Relaxed structures: InGa2AlSb4

One point defect at a time was put into InGa2AlSb4: Al vacancy; In-on-Ga antisite (site 2 of 2); Sb vacancy (next to 2 Al and 2 Ga). The perfect cell has 32 atoms. Its lattice was held, and the atoms relaxed.

InGa2AlSb4 (Pmm2), relaxed in PBEsol:
{"group": "Pmm2", "cell": {"a": 4.401, "b": 4.405, "c": 12.432}, "sites": [["Al", "1a", 0, 0, 0.0079], ["Ga", "1a", 0, 0, 0.4918], ["Ga", "1d", 0.5, 0.5, 0.2508], ["In", "1d", 0.5, 0.5, 0.7491], ["Sb", "1b", 0, 0.5, 0.3714], ["Sb", "1b", 0, 0.5, 0.8871], ["Sb", "1c", 0.5, 0, 0.1301], ["Sb", "1c", 0.5, 0, 0.6117]]}

A neutral Al vacancy in InGa2AlSb4 (Pmm2), 32-atom cell, relaxed in PBEsol:
{"group": "Fmm2", "cell": {"a": 8.81, "b": 17.604, "c": 24.864}, "sites": [["Al", "4a", 0, 0, 0.5014], ["Al", "8c", 0, 0.2461, 0.995], ["Ga", "4a", 0, 0, 0.2537], ["Ga", "4a", 0, 0, 0.7547], ["Ga", "8c", 0, 0.2498, 0.2543], ["Ga", "16e", 0.2431, 0.124, 0.8781], ["In", "16e", 0.2498, 0.118, 0.6218], ["Sb", "8b", 0.25, 0.25, 0.0565], ["Sb", "8b", 0.25, 0.25, 0.3163], ["Sb", "8c", 0, 0.1101, 0.943], ["Sb", "8c", 0, 0.1237, 0.6929], ["Sb", "8c", 0, 0.1242, 0.4359], ["Sb", "8c", 0, 0.1248, 0.1929], ["Sb", "8d", 0.2159, 0, 0.0448], ["Sb", "8d", 0.2492, 0, 0.3156]]}

A neutral In-on-Ga antisite (site 2 of 2) in InGa2AlSb4 (Pmm2), 32-atom cell, relaxed in PBEsol:
{"group": "Fmm2", "cell": {"a": 8.81, "b": 17.604, "c": 24.864}, "sites": [["Al", "16e", 0.2486, 0.126, 0.622], ["Ga", "4a", 0, 0, 0.4994], ["Ga", "8c", 0, 0.2481, 0.4996], ["Ga", "16e", 0.2487, 0.1259, 0.3782], ["In", "4a", 0, 0, 0.2507], ["In", "4a", 0, 0, 0.7504], ["In", "4a", 0, 0, 0.9998], ["In", "8c", 0, 0.2495, 0.2503], ["Sb", "8b", 0.25, 0.25, 0.0599], ["Sb", "8b", 0.25, 0.25, 0.3181], ["Sb", "8c", 0, 0.1242, 0.4391], ["Sb", "8c", 0, 0.1246, 0.1814], ["Sb", "8c", 0, 0.1259, 0.6823], ["Sb", "8c", 0, 0.1308, 0.9366], ["Sb", "8d", 0.2395, 0, 0.5631], ["Sb", "8d", 0.2495, 0, 0.8192]]}

A neutral Sb vacancy (next to 2 Al and 2 Ga) in InGa2AlSb4 (Pmm2), 32-atom cell, relaxed in PBEsol:
31
Lattice="8.8096 0 0 4.4048 -8.8019 0 -4.4048 0 -12.432" pbc="T T T"
Sb 6.473 -8.766 -11.156
Sb 2.323 -4.438 -11.156
Sb 2.219 -8.765 -11.111
Sb 6.577 -4.438 -11.111
In -2.209 -2.201 -9.368
In 2.195 -2.201 -9.393
In 2.184 -6.582 -9.346
In 6.612 -6.622 -9.346
Sb 4.398 -6.602 -7.619
Sb 8.803 -6.602 -7.611
Sb -0.006 -2.19 -7.592
Sb 4.397 -2.212 -7.592
Ga 8.789 -4.402 -6.089
Ga 4.411 0 -6.089
Ga 4.382 -8.739 -6.039
Ga 4.414 -4.464 -6.039
Sb 6.635 -8.718 -4.542
Sb 10.962 -8.694 -4.49
Sb 2.161 -4.485 -4.542
Sb 6.643 -4.51 -4.49
Ga 2.195 -2.201 -3.19
Ga 6.6 -2.201 -3.162
Ga 6.917 -6.667 -2.711
Ga 10.689 -6.537 -2.711
Sb 4.398 -6.602 -1.66
Sb 8.812 -2.26 -1.65
Sb 4.389 -2.142 -1.65
Al 8.718 -8.545 -0.388
Al 8.887 -4.659 -0.388
Al 13.171 -8.798 -0.104
Al 4.435 -4.406 -0.104
